Relaxed structures: PNO

In PNO, one O atom in 12 was replaced by F or S. All runs used one cell of 36 atoms, in which the atoms and the lattice relaxed.

PNO (Cc), relaxed in r2SCAN+D3(BJ):
{"group": "Cc", "cell": {"a": 6.485, "b": 6.507, "c": 4.593, "beta": 130.54}, "sites": [["N", "4a", 0.1892, 0.3234, 0.2517], ["O", "4a", 0.0747, 0.0636, 0.7475], ["P", "4a", 0.4999, 0.36, 0.5001]]}

F substituting for O in PNO (Cc), 1 in 12, spin-polarized, relaxed in r2SCAN (doubtful: the result may have an error that comes from the set-up or the analysis):
36
Lattice="-3.1999 -6.4291 3.6361 -3.061 3.1949 7.1311 -6.9476 -3.1795 -3.3522" pbc="T T T"
O -7.034 -3.708 -2.774
N -4.607 -1.896 -0.761
N -7.97 -4.997 -0.715
P -6.735 -5.346 0.18
P -3.372 -2.117 0.157
N -2.686 -0.864 0.798
N -9.476 -7.592 0.935
N -6.118 -4.171 0.99
O -7.126 -6.543 1.162
O -3.757 -3.138 1.311
P -1.332 -0.736 1.565
P -8.358 -7.208 1.941
P -8.326 -1.057 1.893
P -4.915 -4.014 1.966
F -1.309 0.698 2.176
N -4.249 -5.313 2.514
O -8.885 -5.977 2.822
N -7.841 -2.229 2.797
O -5.368 -3.038 3.155
P -2.987 -5.597 3.392
P -3.469 0.73 3.721
P -10.105 -5.624 3.808
P -6.705 -2.472 3.837
O -10.287 -7.009 4.611
N -9.634 -4.441 4.711
O -7.114 -3.744 4.733
N -6.321 -1.254 4.739
O -3.811 -0.475 4.74
P -8.389 -4.17 5.613
P -5.039 -1.007 5.596
O -11.741 -6.109 6.341
O -8.64 -2.81 6.423
N -4.509 -2.23 6.409
O -5.288 0.269 6.523
N -8.007 -5.312 6.608
N -5.906 -4.535 8.098

F substituting for O in PNO (Cc), 1 in 12, spin-polarized, relaxed in PBEsol (doubtful: the result may have an error that comes from the set-up or the analysis):
36
Lattice="-3.2016 -6.4608 3.6357 -3.0632 3.2186 7.1439 -6.9759 -3.1943 -3.3722" pbc="T T T"
O -7.063 -3.739 -2.791
N -4.634 -1.908 -0.754
N -8 -5.043 -0.727
P -6.755 -5.384 0.17
P -3.383 -2.136 0.151
N -2.702 -0.88 0.812
N -9.517 -7.634 0.936
N -6.148 -4.2 0.989
O -7.14 -6.596 1.15
O -3.752 -3.194 1.289
P -1.337 -0.757 1.575
P -8.385 -7.249 1.938
P -8.36 -1.04 1.887
P -4.932 -4.042 1.962
F -1.31 0.683 2.194
N -4.278 -5.346 2.535
O -8.902 -5.997 2.81
N -7.868 -2.223 2.787
O -5.374 -3.031 3.137
P -3.001 -5.627 3.405
P -3.461 0.75 3.709
P -10.132 -5.635 3.795
P -6.718 -2.465 3.824
O -10.315 -7.027 4.6
N -9.656 -4.446 4.702
O -7.121 -3.749 4.721
N -6.332 -1.242 4.729
O -3.8 -0.471 4.727
P -8.402 -4.179 5.604
P -5.04 -0.996 5.587
O -11.774 -6.116 6.336
O -8.649 -2.812 6.422
N -4.513 -2.223 6.412
O -5.289 0.297 6.508
N -8.016 -5.328 6.6
N -5.925 -4.532 8.112

F substituting for O in PNO (Cc), 1 in 12, spin-polarized, relaxed in r2SCAN+D3(BJ) (doubtful: the result may have an error that comes from the set-up or the analysis):
36
Lattice="-3.1865 -6.362 3.6359 -3.0414 3.1465 7.1101 -6.8925 -3.1471 -3.3307" pbc="T T T"
O -6.965 -3.67 -2.749
N -4.58 -1.892 -0.766
N -7.932 -4.931 -0.697
P -6.689 -5.268 0.191
P -3.348 -2.077 0.161
N -2.677 -0.805 0.781
N -9.414 -7.485 0.922
N -6.08 -4.084 0.99
O -7.06 -6.463 1.179
O -3.717 -3.077 1.334
P -1.328 -0.7 1.56
P -8.3 -7.125 1.941
P -8.255 -1.084 1.893
P -4.874 -3.963 1.968
F -1.287 0.737 2.161
N -4.218 -5.28 2.481
O -8.818 -5.9 2.831
N -7.798 -2.261 2.801
O -5.315 -3.018 3.183
P -2.963 -5.539 3.373
P -3.451 0.682 3.71
P -10.043 -5.587 3.821
P -6.666 -2.475 3.85
O -10.194 -6.98 4.616
N -9.598 -4.395 4.725
O -7.06 -3.751 4.744
N -6.31 -1.246 4.747
O -3.778 -0.518 4.735
P -8.345 -4.147 5.621
P -5.018 -1.021 5.596
O -11.637 -6.068 6.34
O -8.571 -2.778 6.419
N -4.509 -2.255 6.407
O -5.235 0.261 6.522
N -7.987 -5.298 6.615
N -5.877 -4.509 8.073

S substituting for O in PNO (Cc), 1 in 12, relaxed in r2SCAN:
36
Lattice="-3.051 -6.5656 3.507 -2.9048 3.3945 7.1346 -6.8104 -3.2959 -3.4909" pbc="T T T"
O -6.99 -3.779 -2.77
N -7.805 -5.446 -0.944
N -4.566 -2.105 -0.864
P -6.568 -5.667 -0.012
P -3.296 -2.373 -0.001
N -9.336 -7.761 0.846
N -6.067 -4.47 0.85
N -2.731 -1.159 0.804
O -6.877 -6.922 0.932
O -3.606 -3.613 0.952
P -1.433 -0.943 1.649
P -8.121 -7.476 1.778
P -4.847 -4.191 1.782
P -8.199 -0.823 1.906
N -4.291 -5.385 2.615
O -8.477 -6.2 2.689
O -5.212 -2.921 2.696
N -7.691 -2.04 2.74
S -1.461 0.838 2.684
P -2.999 -5.655 3.446
P -9.694 -5.644 3.584
P -6.417 -2.349 3.589
P -3.201 1.081 3.727
N -9.18 -4.454 4.448
N -5.895 -1.156 4.445
O -10.02 -6.935 4.475
O -6.72 -3.637 4.499
O -3.427 -0.286 4.536
P -7.966 -4.144 5.374
P -4.67 -0.875 5.364
O -11.439 -6.026 6.235
O -8.258 -2.824 6.235
N -4.153 -2.078 6.208
N -7.519 -5.293 6.333
O -5.004 0.408 6.263
N -5.815 -4.294 8.17

S substituting for O in PNO (Cc), 1 in 12, relaxed in PBEsol:
36
Lattice="-3.0626 -6.5874 3.5146 -2.9131 3.4014 7.1441 -6.8421 -3.3048 -3.4995" pbc="T T T"
O -7.018 -3.802 -2.781
N -7.845 -5.469 -0.947
N -4.59 -2.115 -0.862
P -6.601 -5.686 -0.012
P -3.31 -2.378 0.002
N -2.748 -1.156 0.812
N -9.389 -7.789 0.856
O -6.907 -6.952 0.932
N -6.099 -4.48 0.851
O -3.615 -3.632 0.954
P -1.439 -0.945 1.657
P -8.159 -7.503 1.783
P -4.868 -4.208 1.784
P -8.235 -0.827 1.902
N -4.315 -5.411 2.62
O -8.508 -6.214 2.692
O -5.227 -2.927 2.699
N -7.726 -2.052 2.738
S -1.454 0.846 2.687
P -3.015 -5.679 3.455
P -9.737 -5.66 3.586
P -6.444 -2.355 3.592
P -3.207 1.082 3.724
N -5.92 -1.153 4.447
O -10.058 -6.964 4.476
N -9.222 -4.464 4.454
O -6.742 -3.652 4.505
O -3.431 -0.293 4.54
P -7.997 -4.161 5.381
P -4.686 -0.877 5.369
O -11.482 -6.042 6.242
O -8.285 -2.833 6.246
N -4.172 -2.089 6.216
N -7.546 -5.32 6.338
O -5.016 0.416 6.271
N -5.839 -4.304 8.179

S substituting for O in PNO (Cc), 1 in 12, relaxed in r2SCAN+D3(BJ):
36
Lattice="-3.0211 -6.5026 3.5025 -2.8719 3.3586 7.123 -6.7422 -3.2652 -3.4869" pbc="T T T"
O -6.905 -3.759 -2.764
N -7.746 -5.412 -0.938
N -4.538 -2.107 -0.864
P -6.502 -5.612 -0.011
P -3.263 -2.351 0
N -9.255 -7.667 0.84
N -2.726 -1.13 0.81
O -6.784 -6.874 0.93
N -6.026 -4.407 0.853
O -3.549 -3.602 0.946
P -1.423 -0.934 1.652
P -8.037 -7.406 1.773
P -4.798 -4.151 1.781
P -8.116 -0.821 1.9
N -4.269 -5.352 2.616
O -8.37 -6.124 2.684
O -5.133 -2.872 2.691
N -7.628 -2.046 2.731
S -1.43 0.846 2.678
P -2.971 -5.601 3.443
P -9.596 -5.59 3.578
P -6.351 -2.328 3.583
P -3.169 1.065 3.716
N -9.106 -4.389 4.438
N -5.857 -1.127 4.442
O -9.898 -6.884 4.471
O -6.631 -3.623 4.488
O -3.374 -0.307 4.523
P -7.884 -4.106 5.363
P -4.623 -0.871 5.355
O -11.307 -5.96 6.223
O -8.15 -2.78 6.223
N -4.129 -2.082 6.199
N -7.46 -5.265 6.319
O -4.928 0.42 6.253
N -5.772 -4.241 8.155

S substituting for O in PNO (Cc), 1 in 12, relaxed in HSE06:
36
Lattice="-3.0747 -6.6148 3.5083 -2.9287 3.4191 7.1344 -6.8691 -3.3181 -3.4927" pbc="T T T"
O -7.071 -3.787 -2.777
N -7.846 -5.464 -0.953
N -4.58 -2.092 -0.865
P -6.624 -5.713 -0.015
P -3.322 -2.389 0
N -6.092 -4.53 0.843
N -2.728 -1.19 0.8
N -9.401 -7.847 0.856
O -6.97 -6.948 0.931
O -3.664 -3.608 0.96
P -1.438 -0.951 1.644
P -8.192 -7.53 1.78
P -4.886 -4.222 1.78
P -8.267 -0.822 1.905
N -4.301 -5.4 2.611
O -8.574 -6.27 2.691
O -5.289 -2.973 2.696
N -7.734 -2.024 2.74
S -1.484 0.821 2.691
P -3.022 -5.699 3.447
P -9.774 -5.687 3.582
P -6.471 -2.366 3.588
P -3.223 1.091 3.728
N -9.232 -4.516 4.449
N -5.912 -1.189 4.436
O -10.132 -6.966 4.469
O -6.803 -3.636 4.503
O -3.478 -0.261 4.542
P -8.03 -4.176 5.375
P -4.705 -0.878 5.363
O -11.555 -6.084 6.235
O -8.353 -2.874 6.241
N -4.161 -2.065 6.206
N -7.552 -5.311 6.33
O -5.076 0.384 6.267
N -5.84 -4.345 8.17
